Relaxed structures: BaSiO3

Biaxial strain was applied to BaSiO3 in the (0001) plane. Positive strain is tensile. The atoms and the rest of the lattice relaxed, so that the only stress is the imposed one.

BaSiO3 (R-3m), -1.5% biaxial strain in the (0001) plane, relaxed in HSE06 (VASP):
{"group": "R-3m", "cell": {"a": 5.452, "c": 19.995}, "sites": [["Ba", "3a", 0, 0, 0], ["Ba", "6c", 0, 0, 0.2138], ["O", "9e", 0, 0.5, 0], ["O", "18h", 0.0475, 0.5237, 0.225], ["Si", "3b", 0, 0, 0.5], ["Si", "6c", 0, 0, 0.3806]]}

BaSiO3 (R-3m), -1.5% biaxial strain in the (0001) plane, relaxed in PBEsol (VASP):
{"group": "R-3m", "cell": {"a": 5.433, "c": 20.03}, "sites": [["Ba", "3a", 0, 0, 0], ["Ba", "6c", 0, 0, 0.2136], ["O", "9e", 0, 0.5, 0], ["O", "18h", 0.0437, 0.5218, 0.225], ["Si", "3b", 0, 0, 0.5], ["Si", "6c", 0, 0, 0.3802]]}

BaSiO3 (R-3m), -1.5% biaxial strain in the (0001) plane, relaxed in r2SCAN (VASP):
{"group": "R-3m", "cell": {"a": 5.468, "c": 20.043}, "sites": [["Ba", "3a", 0, 0, 0], ["Ba", "6c", 0, 0, 0.2136], ["O", "9e", 0, 0.5, 0], ["O", "18h", 0.0473, 0.5236, 0.225], ["Si", "3b", 0, 0, 0.5], ["Si", "6c", 0, 0, 0.3804]]}

BaSiO3 (R-3m), -0.75% biaxial strain in the (0001) plane, relaxed in HSE06 (VASP):
{"group": "R-3m", "cell": {"a": 5.493, "c": 19.962}, "sites": [["Ba", "3a", 0, 0, 0], ["Ba", "6c", 0, 0, 0.2137], ["O", "9e", 0, 0.5, 0], ["O", "18h", 0.0491, 0.5245, 0.225], ["Si", "3b", 0, 0, 0.5], ["Si", "6c", 0, 0, 0.3805]]}

BaSiO3 (R-3m), -0.75% biaxial strain in the (0001) plane, relaxed in PBEsol (VASP):
{"group": "R-3m", "cell": {"a": 5.474, "c": 19.994}, "sites": [["Ba", "3a", 0, 0, 0], ["Ba", "6c", 0, 0, 0.2134], ["O", "9e", 0, 0.5, 0], ["O", "18h", 0.0453, 0.5227, 0.225], ["Si", "3b", 0, 0, 0.5], ["Si", "6c", 0, 0, 0.3802]]}

BaSiO3 (R-3m), -0.75% biaxial strain in the (0001) plane, relaxed in r2SCAN (VASP):
{"group": "R-3m", "cell": {"a": 5.509, "c": 20.009}, "sites": [["Ba", "3a", 0, 0, 0], ["Ba", "6c", 0, 0, 0.2134], ["O", "9e", 0, 0.5, 0], ["O", "18h", 0.0489, 0.5244, 0.225], ["Si", "3b", 0, 0, 0.5], ["Si", "6c", 0, 0, 0.3804]]}

BaSiO3 (R-3m), +0.75% biaxial strain in the (0001) plane, relaxed in HSE06 (VASP):
{"group": "R-3m", "cell": {"a": 5.576, "c": 19.902}, "sites": [["Ba", "3a", 0, 0, 0], ["Ba", "6c", 0, 0, 0.2136], ["O", "9e", 0, 0.5, 0], ["O", "18h", 0.0523, 0.5262, 0.225], ["Si", "3b", 0, 0, 0.5], ["Si", "6c", 0, 0, 0.3805]]}

BaSiO3 (R-3m), +0.75% biaxial strain in the (0001) plane, relaxed in PBEsol (VASP):
{"group": "R-3m", "cell": {"a": 5.557, "c": 19.926}, "sites": [["Ba", "3a", 0, 0, 0], ["Ba", "6c", 0, 0, 0.2132], ["O", "9e", 0, 0.5, 0], ["O", "18h", 0.0485, 0.5243, 0.2251], ["Si", "3b", 0, 0, 0.5], ["Si", "6c", 0, 0, 0.3801]]}

BaSiO3 (R-3m), +0.75% biaxial strain in the (0001) plane, relaxed in r2SCAN (VASP):
{"group": "R-3m", "cell": {"a": 5.593, "c": 19.947}, "sites": [["Ba", "3a", 0, 0, 0], ["Ba", "6c", 0, 0, 0.2132], ["O", "9e", 0, 0.5, 0], ["O", "18h", 0.0521, 0.526, 0.225], ["Si", "3b", 0, 0, 0.5], ["Si", "6c", 0, 0, 0.3804]]}

BaSiO3 (R-3m), +1.5% biaxial strain in the (0001) plane, relaxed in HSE06 (VASP):
{"group": "R-3m", "cell": {"a": 5.618, "c": 19.875}, "sites": [["Ba", "3a", 0, 0, 0], ["Ba", "6c", 0, 0, 0.2136], ["O", "9e", 0, 0.5, 0], ["O", "18h", 0.0539, 0.527, 0.2251], ["Si", "3b", 0, 0, 0.5], ["Si", "6c", 0, 0, 0.3806]]}

BaSiO3 (R-3m), +1.5% biaxial strain in the (0001) plane, relaxed in PBEsol (VASP):
{"group": "R-3m", "cell": {"a": 5.598, "c": 19.895}, "sites": [["Ba", "3a", 0, 0, 0], ["Ba", "6c", 0, 0, 0.2131], ["O", "9e", 0, 0.5, 0], ["O", "18h", 0.0501, 0.5251, 0.2251], ["Si", "3b", 0, 0, 0.5], ["Si", "6c", 0, 0, 0.3801]]}

BaSiO3 (R-3m), +1.5% biaxial strain in the (0001) plane, relaxed in r2SCAN (VASP):
{"group": "R-3m", "cell": {"a": 5.634, "c": 19.918}, "sites": [["Ba", "3a", 0, 0, 0], ["Ba", "6c", 0, 0, 0.2132], ["O", "9e", 0, 0.5, 0], ["O", "18h", 0.0537, 0.5268, 0.2251], ["Si", "3b", 0, 0, 0.5], ["Si", "6c", 0, 0, 0.3804]]}

BaSiO3 (R-3m), +1.5% biaxial strain in the (0001) plane, other dimensions held, relaxed in HSE06 (VASP):
{"group": "R-3m", "cell": {"a": 5.618, "c": 19.932}, "sites": [["Ba", "3a", 0, 0, 0], ["Ba", "6c", 0, 0, 0.2137], ["O", "9e", 0, 0.5, 0], ["O", "18h", 0.054, 0.527, 0.225], ["Si", "3b", 0, 0, 0.5], ["Si", "6c", 0, 0, 0.3807]]}

BaSiO3 (R-3m), +1.5% biaxial strain in the (0001) plane, other dimensions held, relaxed in PBEsol (VASP):
{"group": "R-3m", "cell": {"a": 5.598, "c": 19.959}, "sites": [["Ba", "3a", 0, 0, 0], ["Ba", "6c", 0, 0, 0.2133], ["O", "9e", 0, 0.5, 0], ["O", "18h", 0.0502, 0.5251, 0.2251], ["Si", "3b", 0, 0, 0.5], ["Si", "6c", 0, 0, 0.3802]]}

BaSiO3 (R-3m), +1.5% biaxial strain in the (0001) plane, other dimensions held, relaxed in r2SCAN (VASP):
{"group": "R-3m", "cell": {"a": 5.634, "c": 19.977}, "sites": [["Ba", "3a", 0, 0, 0], ["Ba", "6c", 0, 0, 0.2133], ["O", "9e", 0, 0.5, 0], ["O", "18h", 0.0537, 0.5269, 0.225], ["Si", "3b", 0, 0, 0.5], ["Si", "6c", 0, 0, 0.3805]]}
